Relaxed structures: Hg4Zn2Se3Te3

Biaxial strain was applied to Hg4Zn2Se3Te3 in the (100) plane. Positive strain is tensile. Indices refer to the conventional cell of the ordered crystal (Pm). The atoms and the rest of the lattice relaxed, so that the only stress is the imposed one.

Hg4Zn2Se3Te3 (Pm), +1% biaxial strain in the (100) plane, relaxed in PBEsol (VASP):
{"group": "Pm", "cell": {"a": 7.468, "b": 4.401, "c": 10.826, "beta": 90.21}, "sites": [["Hg", "1a", 0.3309, 0, 0.677], ["Hg", "1a", 0.6582, 0, 0.3337], ["Hg", "1a", 0.9997, 0, 0.9851], ["Hg", "1b", 0.1624, 0.5, 0.3555], ["Se", "1a", 0.3523, 0, 0.9232], ["Se", "1b", 0.1532, 0.5, 0.6], ["Se", "1b", 0.82, 0.5, 0.9035], ["Te", "1a", 0.0036, 0, 0.2441], ["Te", "1a", 0.6836, 0, 0.5912], ["Te", "1b", 0.4921, 0.5, 0.2289], ["Zn", "1b", 0.5031, 0.5, 0.9822], ["Zn", "1b", 0.8409, 0.5, 0.6756]]}

Hg4Zn2Se3Te3 (Pm), +2% biaxial strain in the (100) plane, relaxed in PBEsol (VASP):
{"group": "Pm", "cell": {"a": 7.394, "b": 4.444, "c": 10.933, "beta": 90.79}, "sites": [["Hg", "1a", 0.3304, 0, 0.6779], ["Hg", "1a", 0.656, 0, 0.3339], ["Hg", "1a", 0, 0, 0.9861], ["Hg", "1b", 0.1598, 0.5, 0.3563], ["Se", "1a", 0.3538, 0, 0.9226], ["Se", "1b", 0.1541, 0.5, 0.5994], ["Se", "1b", 0.8216, 0.5, 0.9027], ["Te", "1a", 0.0041, 0, 0.2439], ["Te", "1a", 0.6842, 0, 0.5903], ["Te", "1b", 0.4916, 0.5, 0.2284], ["Zn", "1b", 0.5042, 0.5, 0.9829], ["Zn", "1b", 0.8402, 0.5, 0.6758]]}

Hg4Zn2Se3Te3 (Pm), +3% biaxial strain in the (100) plane, relaxed in PBEsol (VASP):
{"group": "Pm", "cell": {"a": 7.321, "b": 4.488, "c": 11.041, "beta": 91.38}, "sites": [["Hg", "1a", 0, 0, 0.987], ["Hg", "1a", 0.33, 0, 0.679], ["Hg", "1a", 0.6538, 0, 0.334], ["Hg", "1b", 0.1573, 0.5, 0.3571], ["Se", "1a", 0.3552, 0, 0.922], ["Se", "1b", 0.1551, 0.5, 0.5989], ["Se", "1b", 0.8231, 0.5, 0.9019], ["Te", "1a", 0.0047, 0, 0.2438], ["Te", "1a", 0.6846, 0, 0.5894], ["Te", "1b", 0.4911, 0.5, 0.2278], ["Zn", "1b", 0.5053, 0.5, 0.9834], ["Zn", "1b", 0.8398, 0.5, 0.6758]]}

Hg4Zn2Se3Te3 (Pm), +3% biaxial strain in the (100) plane, other dimensions held, relaxed in PBEsol (VASP):
{"group": "Pm", "cell": {"a": 7.55, "b": 4.488, "c": 11.04, "beta": 90.36}, "sites": [["Hg", "1a", 0.3286, 0, 0.3227], ["Hg", "1a", 0.6584, 0, 0.6654], ["Hg", "1a", 0.9984, 0, 0.0135], ["Hg", "1b", 0.1619, 0.5, 0.6466], ["Se", "1a", 0.3516, 0, 0.0778], ["Se", "1b", 0.1532, 0.5, 0.402], ["Se", "1b", 0.8207, 0.5, 0.097], ["Te", "1a", 0.0046, 0, 0.7553], ["Te", "1a", 0.6831, 0, 0.4086], ["Te", "1b", 0.4953, 0.5, 0.7696], ["Zn", "1b", 0.5033, 0.5, 0.0168], ["Zn", "1b", 0.8409, 0.5, 0.3245]]}
